Relaxed structures: ScAg2

Films of ScAg2 with (100) faces were cut to different thicknesses. Each has the bulk's composition, and bare surfaces. The in-plane lattice was held at the bulk's, and all atoms relaxed.

The (100) surface of ScAg2 (I4/mmm), 3.6 Å film, relaxed in PBE (VASP):
6
Lattice="8.9693 0 0 0 3.568 0 0 0 14.784" pbc="T T F"
Ag 1.448 1.784 6.583
Sc 4.485 1.784 6.564
Ag 7.521 1.784 6.583
Sc 0 0 8.22
Ag 3.036 0 8.201
Ag 5.933 0 8.201

The (100) surface of ScAg2 (I4/mmm), 5.4 Å film, relaxed in PBE (VASP):
9
Lattice="8.9693 0 0 0 3.568 0 0 0 16.568" pbc="T T F"
Ag 1.457 1.784 6.519
Ag 7.512 1.784 6.519
Sc 4.485 1.784 6.607
Sc 0 0 8.284
Ag 2.974 0 8.284
Ag 5.995 0 8.284
Ag 1.457 1.784 10.049
Sc 4.485 1.784 9.961
Ag 7.512 1.784 10.049

The (100) surface of ScAg2 (I4/mmm), 7.1 Å film, relaxed in PBE (VASP):
12
Lattice="8.9693 0 0 0 3.568 0 0 0 18.3519" pbc="T T F"
Ag 1.447 1.784 6.525
Ag 7.522 1.784 6.525
Sc 4.485 1.784 6.636
Ag 2.973 0 8.232
Ag 5.997 0 8.232
Sc 0 0 8.264
Ag 1.512 1.784 10.12
Sc 4.485 1.784 10.088
Ag 7.457 1.784 10.12
Sc 0 0 11.716
Ag 3.038 0 11.827
Ag 5.932 0 11.827

The (100) surface of ScAg2 (I4/mmm), 8.9 Å film, relaxed in PBE (VASP):
15
Lattice="8.9693 0 0 0 3.568 0 0 0 20.1359" pbc="T T F"
Ag 1.448 1.784 6.508
Ag 7.521 1.784 6.508
Sc 4.485 1.784 6.591
Ag 2.983 0 8.228
Ag 5.986 0 8.228
Sc 0 0 8.257
Ag 1.5 1.784 10.068
Sc 4.485 1.784 10.068
Ag 7.469 1.784 10.068
Sc 0 0 11.879
Ag 2.983 0 11.908
Ag 5.986 0 11.908
Sc 4.485 1.784 13.545
Ag 1.448 1.784 13.627
Ag 7.521 1.784 13.627
